Crystal record: HfMo2TiO8 (P2/m)

This crystal was derived from HfW2TiO8 (P2/m; itself made from TiO2 by substitution) by replacing W by Mo.

The geometry is from PBEsol (VASP, 520 eV cutoff) under symmetry constraints. Single-point runs followed with SCAN (VASP). Values from the machine-learned potential SevenNet-0 follow a separate relaxation.

Computing times, on virtual CPUs of a shared server
Method | k-points | One run
PBEsol (VASP) | 6×10×3 | 2.9 min on 6 CPUs
SCAN (VASP) | 6×10×3 | 6.1 min on 6 CPUs
SevenNet-0 | n/a | under 1 s on 1 CPU
One run is the wall time to compute the 12-atom cell from scratch, at fixed geometry with those k-points, plus any analysis of its bands, orbitals and charges, which differs between methods.

A machine-learned potential finds that this structure, once disturbed, distorts and gains at least 8 meV per atom. The density of states is a broadened average over interpolated bands, and can be 20% or more from the value at the Fermi level itself. PBEsol often misses the gap of magnetic compounds like this one. The spins were started parallel, and another order may lie lower.

The crystal is monoclinic (P2/m). Its primitive cell in JSON:
{"lattice_angstrom": [[4.672, 0.0, 0.0496], [0.0, 3.1208, 0.0], [-0.1369, 0.0, 9.3263]], "species": ["O", "O", "O", "O", "O", "O", "O", "O", "Ti", "Hf", "Mo", "Mo"], "fractional": [[0.3002, 0.5, 0.3969], [0.8149, 0.0, 0.342], [0.1851, 0.0, 0.658], [0.6998, 0.5, 0.6031], [0.307, 0.5, 0.9053], [0.8012, 0.0, 0.851], [0.1988, 0.0, 0.149], [0.693, 0.5, 0.0947], [0.5, 0.0, 0.0], [0.5, 0.0, 0.5], [0.0023, 0.5, 0.7601], [0.9977, 0.5, 0.2399]]}

Formation energy (eV/atom): PBEsol gives −2.571
Spin moment per atom (μB): PBEsol gives 0.33, SCAN gives 0.33
Volume per atom (Å³): PBEsol gives 11.33, SevenNet-0 gives 11.93
Density of states within 0.4 eV of E_F (states/eV per atom): PBEsol gives 0.45, SCAN gives 0.28

It has no band gap in PBEsol, and the states at the Fermi level are mainly Mo d.

At 0 K, SevenNet-0 finds it unstable against strain.